Computed properties of CdGeSe2 (P4/mmm)

CdGeSe2 was built from PbSe (Fm-3m) by replacing 50% of the Pb by Cd in an ordered pattern, then replacing Pb by Ge.

Method
We optimised the atoms and lattice with plane-wave r2SCAN in our DFT code, keeping the symmetry. We then ran RPA@r2SCAN (VASP) on the result. For comparison we relaxed it with the hybrid HSE06 (our DFT code) and PBEsol (our DFT code).

Computing times, on virtual CPUs of a shared AMD EPYC server
Method | k-points | One run
r2SCAN (our DFT code) | 8×8×6 | 30 s on 1 CPU
r2SCAN (VASP) | 8×8×6 | not given
PBEsol (our DFT code) | 8×8×6 | 24 s on 1 CPU
MS2 (VASP) | 8×8×6 | not given
SCAN+rVV10 (VASP) | 8×8×6 | not given
HSE06 (our DFT code) | 7×7×5 | 59 s on 2 CPUs
RPA@r2SCAN (VASP) | n/a | not given
One run is the wall time to compute the 4-atom cell from scratch, at fixed geometry with those k-points, plus any analysis of its bands, orbitals and charges, which differs between methods. The RPA's time for a cell covers about twenty starts of its program, on the primitive cell and several k-meshes, which count as one run.

A machine-learned potential finds that this structure, once disturbed, distorts and gains at least 16 meV per atom. The RPA's numerical error is about 5 meV per atom in a crystal with a clear gap and 15 in one without, or at times three times that, so it doesn't resolve smaller differences. HSE06 tends to make a metal's bands too wide and its moments too large, so a GGA is often nearer to measurement. The density of states is a broadened average over interpolated bands, and can be 20% or more from the value at the Fermi level itself.

Structure
The crystal is tetragonal (P4/mmm). Its primitive cell in extended XYZ format, in Å:
4
Lattice="2.8243 0 -2.8243 2.8243 0 2.8243 0 -5.6649 0" pbc="T T T"
Se 0 -2.832 0
Se 2.824 0 0
Cd 0 0 0
Ge 2.824 -2.832 0

Properties
Property | r2SCAN | HSE06 | PBEsol | RPA@r2SCAN
Formation energy (eV/atom) | −0.395 | −0.380 | −0.359 | −0.359
Volume per atom (Å³) | 22.59 | 22.54 | 21.88 | n/a
Bulk modulus (GPa) | n/a | 66 | 69 | n/a
Density of states at E_F (states/eV per atom) | 0.07 | 0.07 | 0.13 | n/a
Shear modulus (GPa) | n/a | 37 | 35 | n/a
Debye temperature from elasticity (K) | n/a | 284 | 277 | n/a
Highest phonon at Γ (cm⁻¹) | 154 | 154 | 157 | n/a

It has no band gap in r2SCAN, and the states at the Fermi level are mainly Se p and Ge s. It has none in HSE06 either. Local-orbital vdW-DF2 in the program SIESTA disagrees on the volume per atom, giving 26.14 Å³.

Stability
At 0 K, r2SCAN finds it unstable, with imaginary vibration at the zone centre (down to 124i cm⁻¹).